Relaxed structures: GeSiCSn

A uniaxial stress strained GeSiCSn along [100]. Positive strain is tensile. Indices refer to the conventional cell of the ordered crystal (Pmn21). The atoms and the rest of the lattice relaxed, so that the only stress is the imposed one.

GeSiCSn (Pmn21), unstable to distortion according to a learned potential, relaxed in PBEsol (GPAW):
{"group": "Pmn2_1", "cell": {"a": 3.1, "b": 8.588, "c": 5.049}, "sites": [["C", "2a", 0, 0.9318, 0.0054], ["Ge", "2a", 0, 0.3333, 0.8993], ["Si", "2a", 0, 0.0656, 0.7151], ["Sn", "2a", 0, 0.6675, 0.8802]]}

GeSiCSn (Pmn21), -3% uniaxial strain along [100], relaxed in PBEsol (GPAW):
{"group": "Pmn2_1", "cell": {"a": 3.006, "b": 8.563, "c": 5.114}, "sites": [["C", "2a", 0, 0.9318, 0.0032], ["Ge", "2a", 0, 0.3335, 0.8985], ["Si", "2a", 0, 0.0651, 0.716], ["Sn", "2a", 0, 0.6665, 0.8823]]}

GeSiCSn (Pmn21), -1.5% uniaxial strain along [100], relaxed in PBEsol (GPAW):
{"group": "Pmn2_1", "cell": {"a": 3.053, "b": 8.579, "c": 5.079}, "sites": [["C", "2a", 0, 0.9317, 0.004], ["Ge", "2a", 0, 0.3332, 0.8991], ["Si", "2a", 0, 0.0654, 0.7153], ["Sn", "2a", 0, 0.667, 0.8815]]}

GeSiCSn (Pmn21), +1.5% uniaxial strain along [100], relaxed in PBEsol (GPAW):
{"group": "Pmn2_1", "cell": {"a": 3.146, "b": 8.596, "c": 5.002}, "sites": [["C", "2a", 0, 0.9314, 0.0068], ["Ge", "2a", 0, 0.3339, 0.8997], ["Si", "2a", 0, 0.0662, 0.7155], ["Sn", "2a", 0, 0.6678, 0.878]]}

GeSiCSn (Pmn21), +3% uniaxial strain along [100], relaxed in PBEsol (GPAW):
{"group": "Pmn2_1", "cell": {"a": 3.192, "b": 8.637, "c": 4.922}, "sites": [["C", "2a", 0, 0.9304, 0.0081], ["Ge", "2a", 0, 0.3349, 0.899], ["Si", "2a", 0, 0.0673, 0.7167], ["Sn", "2a", 0, 0.6684, 0.8762]]}

GeSiCSn (Pmn21), +3% uniaxial strain along [100], other dimensions held, relaxed in PBEsol (GPAW):
{"group": "Pmn2_1", "cell": {"a": 3.192, "b": 8.588, "c": 5.049}, "sites": [["C", "2a", 0, 0.9334, 0.0087], ["Ge", "2a", 0, 0.3333, 0.9013], ["Si", "2a", 0, 0.0655, 0.7143], ["Sn", "2a", 0, 0.6687, 0.8757]]}
